Relaxed structures: AlTaO4

The crystal structure of AlTaO4 was changed from Pnc2 to P2/c or Pc. The composition was held, and the atoms and the lattice relaxed within each structure's symmetry.

AlTaO4 (P2/c), relaxed in PBEsol:
{"group": "P2/c", "cell": {"a": 4.528, "b": 5.454, "c": 4.883, "beta": 91.4}, "sites": [["Al", "2f", 0.5, 0.346, 0.75], ["O", "4g", 0.2334, 0.118, 0.5877], ["O", "4g", 0.2766, 0.3893, 0.0727], ["Ta", "2e", 0, 0.1828, 0.25]]}

AlTaO4 (Pc), relaxed in PBEsol:
{"group": "Pc", "cell": {"a": 4.762, "b": 4.761, "c": 5.172, "beta": 96.34}, "sites": [["Al", "2a", 0.2124, 0.2194, 0.5684], ["O", "2a", 0.0039, 0.4503, 0.303], ["O", "2a", 0.3796, 0.0577, 0.8835], ["O", "2a", 0.5113, 0.4579, 0.6311], ["O", "2a", 0.881, 0.0532, 0.6492], ["Ta", "2a", 0.7379, 0.2791, 0.9649]]}
